Relaxed structures: WMo

Biaxial strain was applied to WMo in the (001) plane. Positive strain is tensile. Indices refer to the conventional cell of the ordered crystal (Cmme). On the cubic axes of the simpler crystal in which Mo and W aren't told apart, (001) is of the type {110}. The atoms and the rest of the lattice relaxed, so that the only stress is the imposed one.

WMo (Cmme), -1.5% biaxial strain in the (001) plane, relaxed in PBEsol (Quantum ESPRESSO):
{"group": "Cmme", "cell": {"a": 3.09, "b": 4.376, "c": 9.009}, "sites": [["Mo", "4g", 0, 0.25, 0.1241], ["W", "4g", 0, 0.25, 0.6259]]}

WMo (Cmme), -0.75% biaxial strain in the (001) plane, relaxed in PBEsol (Quantum ESPRESSO):
{"group": "Cmme", "cell": {"a": 3.114, "b": 4.41, "c": 8.95}, "sites": [["Mo", "4g", 0, 0.25, 0.8759], ["W", "4g", 0, 0.25, 0.374]]}

WMo (Cmme), +0.75% biaxial strain in the (001) plane, relaxed in PBEsol (Quantum ESPRESSO):
{"group": "Cmme", "cell": {"a": 3.161, "b": 4.476, "c": 8.829}, "sites": [["Mo", "4g", 0, 0.25, 0.8759], ["W", "4g", 0, 0.25, 0.3741]]}

WMo (Cmme), +1.5% biaxial strain in the (001) plane, relaxed in PBEsol (Quantum ESPRESSO):
{"group": "Cmme", "cell": {"a": 3.185, "b": 4.51, "c": 8.767}, "sites": [["Mo", "4g", 0, 0.25, 0.1241], ["W", "4g", 0, 0.25, 0.6259]]}

WMo (Cmme), +1.5% biaxial strain in the (001) plane, other dimensions held, relaxed in PBEsol (Quantum ESPRESSO):
{"group": "Cmme", "cell": {"a": 3.185, "b": 4.51, "c": 8.89}, "sites": [["Mo", "4g", 0, 0.25, 0.1243], ["W", "4g", 0, 0.25, 0.6258]]}
